Relaxed structures: CdS

In CdS, one S atom in 18 was replaced by Se or Br. All runs used one cell of 36 atoms, in which the atoms and the lattice relaxed.

Se substituting for S in CdS (P63mc), 1 in 18, relaxed in PBE (GPAW):
{"group": "R3m", "cell": {"a": 12.595, "c": 20.506}, "sites": [["Cd", "3a", 0, 0, 0.0553], ["Cd", "3a", 0, 0, 0.3891], ["Cd", "3a", 0, 0, 0.7269], ["Cd", "9b", 0.2189, 0.4379, 0.2203], ["Cd", "9b", 0.2218, 0.1109, 0.2219], ["Cd", "9b", 0.2219, 0.4438, 0.5562], ["Cd", "18c", 0.0002, 0.3329, 0.7219], ["S", "3a", 0, 0, 0.2633], ["S", "3a", 0, 0, 0.9299], ["S", "9b", 0.2215, 0.443, 0.4311], ["S", "9b", 0.2218, 0.4436, 0.0954], ["S", "9b", 0.2222, 0.1111, 0.0965], ["S", "18c", 0.0013, 0.3335, 0.93], ["Se", "3a", 0, 0, 0.5972]]}

Br substituting for S in CdS (P63mc), 1 in 18, relaxed in PBE (GPAW):
{"group": "R3m", "cell": {"a": 12.657, "c": 20.651}, "sites": [["Br", "3a", 0, 0, 0.597], ["Cd", "3a", 0, 0, 0.0547], ["Cd", "3a", 0, 0, 0.3885], ["Cd", "3a", 0, 0, 0.7382], ["Cd", "9b", 0.2092, 0.4185, 0.2169], ["Cd", "9b", 0.2215, 0.1108, 0.2222], ["Cd", "9b", 0.222, 0.111, 0.8886], ["Cd", "18c", 0.0022, 0.3344, 0.7221], ["S", "3a", 0, 0, 0.2637], ["S", "3a", 0, 0, 0.9293], ["S", "9b", 0.2206, 0.4413, 0.4302], ["S", "9b", 0.2213, 0.1107, 0.0971], ["S", "9b", 0.222, 0.444, 0.0952], ["S", "18c", 0.0009, 0.3319, 0.9305]]}
